Relaxed structures: Mg7S2Se3Te2

Biaxial strain was applied to Mg7S2Se3Te2 in the (0001) plane. Positive strain is tensile. Indices refer to the conventional cell of the ordered crystal (R3m). The atoms and the rest of the lattice relaxed, so that the only stress is the imposed one.

Mg7S2Se3Te2 (R3m), relaxed in PBEsol (our DFT code):
{"group": "R3m", "cell": {"a": 4.231, "c": 72.984}, "sites": [["Mg", "3a", 0, 0, 0.0001], ["Mg", "3a", 0, 0, 0.1435], ["Mg", "3a", 0, 0, 0.2867], ["Mg", "3a", 0, 0, 0.4228], ["Mg", "3a", 0, 0, 0.5775], ["Mg", "3a", 0, 0, 0.7134], ["Mg", "3a", 0, 0, 0.8567], ["S", "3a", 0, 0, 0.611], ["S", "3a", 0, 0, 0.7469], ["Se", "3a", 0, 0, 0.0353], ["Se", "3a", 0, 0, 0.1787], ["Se", "3a", 0, 0, 0.322], ["Te", "3a", 0, 0, 0.4608], ["Te", "3a", 0, 0, 0.8948]]}

Mg7S2Se3Te2 (R3m), relaxed in vdW-DF-cx (VASP):
{"group": "R3m", "cell": {"a": 4.244, "c": 73.232}, "sites": [["Mg", "3a", 0, 0, 0.0001], ["Mg", "3a", 0, 0, 0.1435], ["Mg", "3a", 0, 0, 0.2867], ["Mg", "3a", 0, 0, 0.4228], ["Mg", "3a", 0, 0, 0.5775], ["Mg", "3a", 0, 0, 0.7134], ["Mg", "3a", 0, 0, 0.8567], ["S", "3a", 0, 0, 0.6109], ["S", "3a", 0, 0, 0.7469], ["Se", "3a", 0, 0, 0.0353], ["Se", "3a", 0, 0, 0.1787], ["Se", "3a", 0, 0, 0.322], ["Te", "3a", 0, 0, 0.4608], ["Te", "3a", 0, 0, 0.8948]]}

Mg7S2Se3Te2 (R3m), -1% biaxial strain in the (0001) plane, relaxed in PBEsol (our DFT code):
{"group": "R3m", "cell": {"a": 4.189, "c": 73.574}, "sites": [["Mg", "3a", 0, 0, 0.0002], ["Mg", "3a", 0, 0, 0.1436], ["Mg", "3a", 0, 0, 0.2869], ["Mg", "3a", 0, 0, 0.4229], ["Mg", "3a", 0, 0, 0.5776], ["Mg", "3a", 0, 0, 0.7136], ["Mg", "3a", 0, 0, 0.8569], ["S", "3a", 0, 0, 0.6108], ["S", "3a", 0, 0, 0.7468], ["Se", "3a", 0, 0, 0.0351], ["Se", "3a", 0, 0, 0.1785], ["Se", "3a", 0, 0, 0.3218], ["Te", "3a", 0, 0, 0.4606], ["Te", "3a", 0, 0, 0.8946]]}

Mg7S2Se3Te2 (R3m), -1% biaxial strain in the (0001) plane, relaxed in r2SCAN (our DFT code):
{"group": "R3m", "cell": {"a": 4.202, "c": 73.693}, "sites": [["Mg", "3a", 0, 0, 0.1432], ["Mg", "3a", 0, 0, 0.2865], ["Mg", "3a", 0, 0, 0.4225], ["Mg", "3a", 0, 0, 0.577], ["Mg", "3a", 0, 0, 0.7131], ["Mg", "3a", 0, 0, 0.8564], ["Mg", "3a", 0, 0, 0.9998], ["S", "3a", 0, 0, 0.2532], ["S", "3a", 0, 0, 0.3893], ["Se", "3a", 0, 0, 0.6782], ["Se", "3a", 0, 0, 0.8215], ["Se", "3a", 0, 0, 0.9649], ["Te", "3a", 0, 0, 0.1054], ["Te", "3a", 0, 0, 0.5392]]}

Mg7S2Se3Te2 (R3m), +1% biaxial strain in the (0001) plane, relaxed in PBEsol (our DFT code):
{"group": "R3m", "cell": {"a": 4.274, "c": 72.396}, "sites": [["Mg", "3a", 0, 0, 0.0001], ["Mg", "3a", 0, 0, 0.1435], ["Mg", "3a", 0, 0, 0.2867], ["Mg", "3a", 0, 0, 0.4227], ["Mg", "3a", 0, 0, 0.5774], ["Mg", "3a", 0, 0, 0.7134], ["Mg", "3a", 0, 0, 0.8567], ["S", "3a", 0, 0, 0.253], ["S", "3a", 0, 0, 0.3889], ["Se", "3a", 0, 0, 0.6779], ["Se", "3a", 0, 0, 0.8211], ["Se", "3a", 0, 0, 0.9646], ["Te", "3a", 0, 0, 0.1051], ["Te", "3a", 0, 0, 0.539]]}

Mg7S2Se3Te2 (R3m), +1% biaxial strain in the (0001) plane, relaxed in r2SCAN (our DFT code):
{"group": "R3m", "cell": {"a": 4.287, "c": 72.626}, "sites": [["Mg", "3a", 0, 0, 0.0001], ["Mg", "3a", 0, 0, 0.1435], ["Mg", "3a", 0, 0, 0.2868], ["Mg", "3a", 0, 0, 0.4228], ["Mg", "3a", 0, 0, 0.5773], ["Mg", "3a", 0, 0, 0.7133], ["Mg", "3a", 0, 0, 0.8566], ["S", "3a", 0, 0, 0.253], ["S", "3a", 0, 0, 0.3891], ["Se", "3a", 0, 0, 0.6779], ["Se", "3a", 0, 0, 0.8212], ["Se", "3a", 0, 0, 0.9646], ["Te", "3a", 0, 0, 0.105], ["Te", "3a", 0, 0, 0.5389]]}

Mg7S2Se3Te2 (R3m), +2% biaxial strain in the (0001) plane, relaxed in PBEsol (our DFT code):
{"group": "R3m", "cell": {"a": 4.316, "c": 71.813}, "sites": [["Mg", "3a", 0, 0, 0.1432], ["Mg", "3a", 0, 0, 0.2865], ["Mg", "3a", 0, 0, 0.4224], ["Mg", "3a", 0, 0, 0.5772], ["Mg", "3a", 0, 0, 0.7131], ["Mg", "3a", 0, 0, 0.8563], ["Mg", "3a", 0, 0, 0.9997], ["S", "3a", 0, 0, 0.6112], ["S", "3a", 0, 0, 0.7471], ["Se", "3a", 0, 0, 0.0356], ["Se", "3a", 0, 0, 0.179], ["Se", "3a", 0, 0, 0.3223], ["Te", "3a", 0, 0, 0.4612], ["Te", "3a", 0, 0, 0.8951]]}

Mg7S2Se3Te2 (R3m), +2% biaxial strain in the (0001) plane, relaxed in vdW-DF-cx (VASP):
{"group": "R3m", "cell": {"a": 4.329, "c": 72.07}, "sites": [["Mg", "3a", 0, 0, 0.1432], ["Mg", "3a", 0, 0, 0.2865], ["Mg", "3a", 0, 0, 0.4224], ["Mg", "3a", 0, 0, 0.5772], ["Mg", "3a", 0, 0, 0.7131], ["Mg", "3a", 0, 0, 0.8563], ["Mg", "3a", 0, 0, 0.9997], ["S", "3a", 0, 0, 0.6112], ["S", "3a", 0, 0, 0.7471], ["Se", "3a", 0, 0, 0.0356], ["Se", "3a", 0, 0, 0.179], ["Se", "3a", 0, 0, 0.3223], ["Te", "3a", 0, 0, 0.4612], ["Te", "3a", 0, 0, 0.8951]]}

Mg7S2Se3Te2 (R3m), +2% biaxial strain in the (0001) plane, relaxed in r2SCAN (our DFT code):
{"group": "R3m", "cell": {"a": 4.329, "c": 72.101}, "sites": [["Mg", "3a", 0, 0, 0.0002], ["Mg", "3a", 0, 0, 0.1437], ["Mg", "3a", 0, 0, 0.2869], ["Mg", "3a", 0, 0, 0.4229], ["Mg", "3a", 0, 0, 0.5774], ["Mg", "3a", 0, 0, 0.7134], ["Mg", "3a", 0, 0, 0.8568], ["S", "3a", 0, 0, 0.2529], ["S", "3a", 0, 0, 0.3889], ["Se", "3a", 0, 0, 0.6777], ["Se", "3a", 0, 0, 0.821], ["Se", "3a", 0, 0, 0.9645], ["Te", "3a", 0, 0, 0.1049], ["Te", "3a", 0, 0, 0.5387]]}

Mg7S2Se3Te2 (R3m), +2% biaxial strain in the (0001) plane, other dimensions held, relaxed in PBEsol (our DFT code):
{"group": "R3m", "cell": {"a": 4.316, "c": 72.985}, "sites": [["Mg", "3a", 0, 0, 0.1433], ["Mg", "3a", 0, 0, 0.2866], ["Mg", "3a", 0, 0, 0.4227], ["Mg", "3a", 0, 0, 0.5773], ["Mg", "3a", 0, 0, 0.7133], ["Mg", "3a", 0, 0, 0.8565], ["Mg", "3a", 0, 0, 0.9999], ["S", "3a", 0, 0, 0.611], ["S", "3a", 0, 0, 0.747], ["Se", "3a", 0, 0, 0.0354], ["Se", "3a", 0, 0, 0.1788], ["Se", "3a", 0, 0, 0.3221], ["Te", "3a", 0, 0, 0.4611], ["Te", "3a", 0, 0, 0.895]]}

Mg7S2Se3Te2 (R3m), +2% biaxial strain in the (0001) plane, other dimensions held, relaxed in r2SCAN (our DFT code):
{"group": "R3m", "cell": {"a": 4.329, "c": 73.158}, "sites": [["Mg", "3a", 0, 0, 0.0001], ["Mg", "3a", 0, 0, 0.1435], ["Mg", "3a", 0, 0, 0.2868], ["Mg", "3a", 0, 0, 0.4229], ["Mg", "3a", 0, 0, 0.5772], ["Mg", "3a", 0, 0, 0.7133], ["Mg", "3a", 0, 0, 0.8567], ["S", "3a", 0, 0, 0.2531], ["S", "3a", 0, 0, 0.3892], ["Se", "3a", 0, 0, 0.6779], ["Se", "3a", 0, 0, 0.8212], ["Se", "3a", 0, 0, 0.9646], ["Te", "3a", 0, 0, 0.105], ["Te", "3a", 0, 0, 0.5387]]}
